Tetragonal Y2GaAlC from first principles

The starting structure is a calculated one from the Alexandria database (agm001644713).

Method
The geometry is from r2SCAN (our DFT code, 500 eV cutoff) under symmetry constraints. Values from the hybrid HSE06 (our DFT code), PBEsol (our DFT code) and the machine-learned potential PET-OMat-S follow a separate relaxation.

Computing times, on virtual CPUs of a shared AMD EPYC server
Method | k-points | One run
r2SCAN (our DFT code) | 8×8×10 | 37 s on 1 CPU
r2SCAN (VASP) | 8×8×10 | not given
PBEsol (our DFT code) | 8×8×10 | 21 s on 1 CPU
TPSS (VASP) | 8×8×10 | not given
HSE06 (our DFT code) | 7×7×8 | 40 s on 4 CPUs
PET-OMat-S | n/a | under 1 s on 1 CPU
One run is the wall time to compute the 5-atom cell from scratch, at fixed geometry with those k-points, plus any analysis of its bands, orbitals and charges, which differs between methods.

The formation energy's elemental references include diamond-cubic C. HSE06 tends to make a metal's bands too wide and its moments too large, so a GGA is often nearer to measurement. The density of states is a broadened average over interpolated bands, and can be 20% or more from the value at the Fermi level itself.

Structure
The crystal is tetragonal (P4/mmm). Its primitive cell in extended XYZ format, in Å:
5
Lattice="4.9703 0 0 0 4.9703 0 0 0 3.9022" pbc="T T T"
C 2.485 2.485 1.951
Al 2.485 2.485 0
Ga 0 0 0
Y 0 2.485 1.951
Y 2.485 0 1.951

Properties
Property | Method and value
Formation energy (eV/atom) | r2SCAN gives −0.578, HSE06 gives −0.547, PBEsol gives −0.490, PET-OMat-S gives −0.482
Volume per atom (Å³) | r2SCAN gives 19.28, HSE06 gives 19.19, PBEsol gives 18.78, PET-OMat-S gives 19.42
Bulk modulus (GPa) | HSE06 gives 97, PBEsol gives 98, PET-OMat-S gives 88
Density of states at E_F (states/eV per atom) | r2SCAN gives 0.23, HSE06 gives 0.18, PBEsol gives 0.25
Shear modulus (GPa) | HSE06 gives 73, PBEsol gives 70, PET-OMat-S gives 67
Debye temperature from elasticity (K) | HSE06 gives 471, PBEsol gives 461, PET-OMat-S gives 451

It has no band gap in r2SCAN. It has none in HSE06 either.

Stability
At 0 K, PBEsol finds no imaginary vibration at the zone centre, though PET-OMat-S finds it unstable, with imaginary vibration at the zone centre (down to 30i cm⁻¹).